Relaxed structures: Zr2CSi

Films of Zr2CSi with (010) faces were cut to different thicknesses. Each has the bulk's composition, and bare surfaces. Indices refer to the conventional cell of the ordered crystal (Pmc21). The in-plane lattice was held at the bulk's, and all atoms relaxed.

Zr2CSi (Pmc21), relaxed in PBEsol:
{"group": "Pmc2_1", "cell": {"a": 3.391, "b": 5.028, "c": 6.72}, "sites": [["C", "2a", 0, 0.3764, 0.0408], ["Si", "2b", 0.5, 0.1348, 0.9657], ["Zr", "2a", 0, 0.1462, 0.6714], ["Zr", "2b", 0.5, 0.3774, 0.3222]]}

The (010) surface of Zr2CSi (Pmc21), 5.0 Å film, relaxed in PBEsol:
8
Lattice="6.72 0 0 0 3.3912 0 0 0 16.673" pbc="T T F"
Si 0.062 1.696 6.394
Zr 2.21 0 6.679
C 6.611 0 7.796
Zr 4.556 1.696 7.768
C 3.251 0 8.877
Zr 1.196 1.696 8.905
Zr 5.57 0 9.994
Si 3.422 1.696 10.279

The (010) surface of Zr2CSi (Pmc21), 5.0 Å film, relaxed in r2SCAN:
8
Lattice="6.781 0 0 0 3.4157 0 0 0 16.673" pbc="T T F"
Si 0.063 1.708 6.402
Zr 2.215 0 6.654
Zr 4.595 1.708 7.741
C 6.688 0 7.798
C 3.297 0 8.875
Zr 1.205 1.708 8.932
Zr 5.606 0 10.019
Si 3.454 1.708 10.271

The (010) surface of Zr2CSi (Pmc21), 10.1 Å film, relaxed in PBEsol:
16
Lattice="6.72 0 0 0 3.3912 0 0 0 21.7011" pbc="T T F"
Si 0.039 1.696 6.429
Zr 2.177 0 6.598
C 6.651 0 7.748
Zr 4.492 1.696 7.742
C 3.104 0 8.899
Zr 1.243 1.696 8.94
Zr 5.583 0 10.052
Si 3.591 1.696 10.197
Si 0.231 1.696 11.504
Zr 2.223 0 11.649
C 6.464 0 12.802
Zr 4.603 1.696 12.761
C 3.291 0 13.953
Zr 1.132 1.696 13.959
Zr 5.537 0 15.103
Si 3.399 1.696 15.272

The (010) surface of Zr2CSi (Pmc21), 10.1 Å film, relaxed in r2SCAN:
16
Lattice="6.781 0 0 0 3.4157 0 0 0 21.7011" pbc="T T F"
Si 0.03 1.708 6.416
Zr 2.176 0 6.551
C 6.724 0 7.727
Zr 4.521 1.708 7.703
C 3.134 0 8.892
Zr 1.261 1.708 8.937
Zr 5.641 0 10.057
Si 3.637 1.708 10.187
Si 0.246 1.708 11.514
Zr 2.251 0 11.644
C 6.524 0 12.809
Zr 4.652 1.708 12.764
C 3.333 0 13.974
Zr 1.13 1.708 13.998
Zr 5.567 0 15.15
Si 3.42 1.708 15.285

The (010) surface of Zr2CSi (Pmc21), 15.1 Å film, relaxed in PBEsol:
24
Lattice="6.72 0 0 0 3.3912 0 0 0 26.7292" pbc="T T F"
Si 0.034 1.696 6.431
Zr 2.173 0 6.602
Zr 4.496 1.696 7.742
C 6.636 0 7.752
C 3.098 0 8.905
Zr 1.235 1.696 8.941
Zr 5.582 0 10.075
Si 3.59 1.696 10.184
Si 0.233 1.696 11.517
Zr 2.213 0 11.605
C 6.464 0 12.732
Zr 4.563 1.696 12.752
C 3.104 0 13.997
Zr 1.203 1.696 13.977
Zr 5.573 0 15.124
Si 3.593 1.696 15.213
Si 0.23 1.696 16.545
Zr 2.222 0 16.654
C 6.458 0 17.824
Zr 4.595 1.696 17.788
C 3.276 0 18.978
Zr 1.136 1.696 18.987
Zr 5.533 0 20.127
Si 3.394 1.696 20.298

The (010) surface of Zr2CSi (Pmc21), 15.1 Å film, relaxed in r2SCAN:
24
Lattice="6.781 0 0 0 3.4157 0 0 0 26.7292" pbc="T T F"
Si 0.021 1.708 6.395
Zr 2.167 0 6.539
C 6.706 0 7.711
Zr 4.523 1.708 7.684
C 3.127 0 8.883
Zr 1.249 1.708 8.919
Zr 5.639 0 10.063
Si 3.634 1.708 10.153
Si 0.247 1.708 11.511
Zr 2.24 0 11.58
C 6.525 0 12.725
Zr 4.609 1.708 12.738
C 3.134 0 14.004
Zr 1.218 1.708 13.991
Zr 5.63 0 15.149
Si 3.637 1.708 15.219
Si 0.244 1.708 16.576
Zr 2.248 0 16.666
C 6.517 0 17.846
Zr 4.64 1.708 17.81
C 3.315 0 19.019
Zr 1.133 1.708 19.046
Zr 5.557 0 20.19
Si 3.412 1.708 20.334
